Crystal record: Ni3Se (Cmcm)

Ni3Se was modelled from Pd3Se (Cmcm) by replacing Pd by Ni.

How was it computed?
The geometry is from PBEsol (Quantum ESPRESSO, 45 Ry cutoff) under symmetry constraints. Values from the machine-learned potential MACE-MPA-0 and r2SCAN (VASP) follow a separate relaxation.

Computing times, on virtual CPUs of a shared Intel Xeon server
Method | k-points | One run
PBEsol (Quantum ESPRESSO) | 8×8×7 | 1.7 min on 8 CPUs
r2SCAN (VASP) | 8×8×7 | not given
HSE06 (VASP) | 5×5×4 | not given
MACE-MPA-0 | n/a | under 1 s on 1 CPU
PBEsol+DMFT (w2dynamics) | 8×8×8 | not given
One run is the wall time to compute the 8-atom cell from scratch, at fixed geometry with those k-points, plus any analysis of its bands, orbitals and charges, which differs between methods. DMFT's k-points and times are for primitive cells, which can have fewer atoms, and one run covers its bands and all the iterations of its loop.

A machine-learned potential finds that this structure, once disturbed, distorts and gains at least 34 meV per atom. The properties listed below are for a state with no moment on Ni. The density of states is a broadened average over interpolated bands, and can be 20% or more from the value at the Fermi level itself.

Where are the atoms?
The crystal is orthorhombic (Cmcm). Its primitive cell in extended XYZ format, in Å:
8
Lattice="3.41 -2.8428 0 3.41 2.8428 0 0 0 4.921" pbc="T T T"
Se 3.41 0.938 1.23
Se 3.41 -0.938 3.691
Ni 0 0 0
Ni 0 0 2.46
Ni 4.716 -1.018 1.23
Ni 2.104 1.018 3.691
Ni 4.716 1.018 3.691
Ni 2.104 -1.018 1.23

What does the calculation predict?
Property | Method and value
Formation energy (eV/atom) | PBEsol gives −0.003, MACE-MPA-0 gives 0.041, r2SCAN gives 0.058
Volume per atom (Å³) | PBEsol gives 11.93, MACE-MPA-0 gives 12.26, r2SCAN gives 12.38
Density of states at E_F (states/eV per atom) | PBEsol gives 1.12, r2SCAN gives 0.96

It has no band gap in PBEsol, and the states at the Fermi level are mainly Ni d. rMGGAC in the program VASP has no result, as it failed a test of convergence. Dynamical mean-field theory (PBEsol+DMFT in w2dynamics; U = 8.5 eV and J = 0.93 eV on Ni d; a static U of 3 eV on Se p) describes the paramagnet at 600 K. Such results depend on U and J, and some true Mott insulators stay metals. The paramagnet is a Fermi liquid. It has a mass enhancement of 1.8 and no large unscreened d moment.

What is known of its stability?
At 0 K, MACE-MPA-0 finds it unstable, with imaginary vibration at the zone centre (down to 115i cm⁻¹).